Relaxed structures: MnGa2S4

Sheets with different numbers of (0001) layers were taken from layered MnGa2S4, stacked as in the bulk. Each sheet stands free in vacuum, and its atoms and in-plane lattice relaxed.

MnGa2S4 (R3m), spin-polarized, relaxed in rev-vdW-DF2 (VASP):
{"group": "R3m", "cell": {"a": 3.668, "c": 36.526}, "sites": [["Ga", "3a", 0, 0, 0.001], ["Ga", "3a", 0, 0, 0.2337], ["Mn", "3a", 0, 0, 0.7664], ["S", "3a", 0, 0, 0.1247], ["S", "3a", 0, 0, 0.2954], ["S", "3a", 0, 0, 0.7016], ["S", "3a", 0, 0, 0.8732]]}

A sheet of MnGa2S4 (R3m), 1 layer, spin-polarized, relaxed in rev-vdW-DF2 (VASP):
7
Lattice="3.6662 0 0 -1.8331 3.1751 0 0 0 22.1889" pbc="T T F"
S 1.833 1.058 6.482
Ga 0 0 7.504
S 0 0 9.733
Ga 1.833 1.058 11.184
S 0 2.117 12.418
Mn 0 2.117 14.786
S 1.833 1.058 15.678

A sheet of MnGa2S4 (R3m), 2 layers, spin-polarized, relaxed in rev-vdW-DF2 (VASP):
14
Lattice="3.6707 0 0 -1.8354 3.1789 0 0 0 34.363" pbc="T T F"
S 1.835 1.06 6.487
Ga 0 0 7.505
S 0 0 9.734
Ga 1.835 1.06 11.181
S 0 2.119 12.414
Mn 0 2.119 14.779
S 1.835 1.06 15.695
S 0 2.119 18.675
Ga 1.835 1.06 19.666
S 1.835 1.06 21.92
Ga 0 2.119 23.343
S 0 0 24.583
Mn 0 0 26.956
S 0 2.119 27.85
